Crystal record: K2PdF6 (Fm-3m)

K2PdF6 was modelled from Rb2PdF6 (Fm-3m) by replacing Rb by K.

How was it computed?
Quantum ESPRESSO relaxed the cell in PBEsol, with GBRV 1.5 ultrasoft PBEsol pseudopotentials, cutoffs of 45 Ry for the orbitals and 360 Ry for the density, and Gaussian smearing of 0.02 eV. That geometry also served for the hybrid HSE06@PBE (GPAW).

Computing times, on virtual CPUs of a shared AMD EPYC server
Method | k-points | One run
PBEsol (Quantum ESPRESSO) | 6×6×6 | 2.7 min on 1 CPU
r2SCAN (VASP) | 6×6×6 | not given
HSE06@PBE (GPAW) | 3×3×3 | not given
One run is the wall time to compute the 9-atom cell from scratch, at fixed geometry with those k-points, plus any analysis of its bands, orbitals and charges, which differs between methods.

What does the calculation predict?
Property | Method and value
Band gap (eV) | PBEsol gives 2.16, HSE06@PBE gives 4.42
Formation energy (eV/atom) | PBEsol gives −2.108
Volume per atom (Å³) | PBEsol gives 15.56
Mean static permittivity | PBEsol gives 6.6

In PBEsol the gap is direct; the valence edge is mainly F p and Pd d; the conduction edge is mainly Pd d and F p. LDA in the program GPAW disagrees on the volume per atom, giving 13.48 Å³.

What has been measured?
A sample of this composition has been made, with a cell that fits P-3m1 (Bartlett et al., 1961).

What is known of its stability?
At 0 K, PBEsol finds a vibration that is very soft or unstable, though local-orbital PBEsol in the program SIESTA finds no imaginary vibration at the zone centre.

Where are the atoms?
The crystal is cubic (Fm-3m). Its primitive cell in JSON:
{"lattice_angstrom": [[2.9144, 2.9144, 4.1215], [2.9144, -2.9144, 4.1215], [5.8287, 0.0, 0.0]], "species": ["F", "F", "F", "F", "F", "F", "K", "K", "Pd"], "fractional": [[0.7668, 0.7668, 0.2332], [0.2332, 0.7668, 0.2332], [0.7668, 0.2332, 0.7668], [0.2332, 0.2332, 0.7668], [0.7668, 0.2332, 0.2332], [0.2332, 0.7668, 0.7668], [0.75, 0.75, 0.75], [0.25, 0.25, 0.25], [0.0, 0.0, 0.0]]}